Crystal record: Ti3Cu2Ag (Pmmn)

Ti3Cu2Ag was modelled from Ti3Cu2Al (Pmmn; itself made from TiCu by substitution) by replacing Al by Ag.

LDA: plane-wave DFT (VASP), gave the structure
MACE-MPA-0: machine-learned potential, relaxed for itself
r2SCAN: meta-GGA DFT (VASP), relaxed for itself

Computing times, on virtual CPUs of a shared server
Method | k-points | One run
LDA (VASP) | 12×4×5 | 3.4 min on 4 CPUs
r2SCAN (VASP) | 12×4×5 | 4.8 min on 16 CPUs
MACE-MPA-0 | n/a | under 1 s on 1 CPU
One run is the wall time to compute the 12-atom cell from scratch, at fixed geometry with those k-points, plus any analysis of its bands, orbitals and charges, which differs between methods.

The cell's proportions changed by 35% as it relaxed. The density of states is a broadened average over interpolated bands, and can be 20% or more from the value at the Fermi level itself.

The crystal is orthorhombic (Pmmn). Its primitive cell in extended XYZ format, in Å:
12
Lattice="0 0 3.0952 9.2834 0 0 0 5.9373 0" pbc="T T T"
Ag 0 0.617 1.548
Ag 4.642 5.321 0
Ti 1.566 2.165 0
Ti 0 3.826 1.548
Ti 4.642 2.112 0
Ti 3.076 3.772 1.548
Ti 7.717 2.165 0
Ti 6.208 3.772 1.548
Cu 1.649 5.213 0
Cu 2.993 0.725 1.548
Cu 7.635 5.213 0
Cu 6.29 0.725 1.548

At 0 K, MACE-MPA-0 finds no imaginary vibration in a supercell of 24 atoms.

Formation energy (eV/atom): LDA gives −0.110, MACE-MPA-0 gives −0.085
Volume per atom (Å³): LDA gives 14.22, MACE-MPA-0 gives 15.36, r2SCAN gives 15.07
Bulk modulus (GPa): MACE-MPA-0 gives 125
Density of states within 0.4 eV of E_F (states/eV per atom): LDA gives 0.59, r2SCAN gives 0.56

It has no band gap in LDA. The force field EAM has no result, as it relaxes the crystal to another structure.